Relaxed structures: CuFe5Se6

The amount of P in CuFe5Se6 was varied, by putting it in place of one Se atom (site 3 of 3) in cells of 36 and 12 atoms. In each cell the atoms and the lattice relaxed.

CuFe5Se6 (P-3m1), spin-polarized, relaxed in PBEsol (VASP):
{"group": "P-3m1", "cell": {"a": 3.661, "c": 15.084}, "sites": [["Cu", "1a", 0, 0, 0], ["Fe", "1b", 0, 0, 0.5], ["Fe", "2c", 0, 0, 0.1754], ["Fe", "2c", 0, 0, 0.3383], ["Se", "2d", "1/3", "2/3", 0.0969], ["Se", "2d", "1/3", "2/3", 0.4144], ["Se", "2d", "1/3", "2/3", 0.7481]]}

P substituting for Se (site 3 of 3) in CuFe5Se6 (P-3m1), 16.7% P, spin-polarized, relaxed in PBEsol (VASP):
12
Lattice="1.7855 0 3.0927 1.7855 0 -3.0927 0 15.2328 0" pbc="T T T"
Se 1.786 1.484 -1.031
Se 1.786 6.401 -1.031
Se 1.786 11.306 -1.031
Fe 0 2.704 0
Fe 0 5.194 0
Fe 0 7.73 0
Fe 0 9.983 0
Fe 0 12.473 0
Cu 0 15.215 0
Se 1.786 3.919 1.031
P 1.786 8.882 1.031
Se 1.786 13.723 1.031
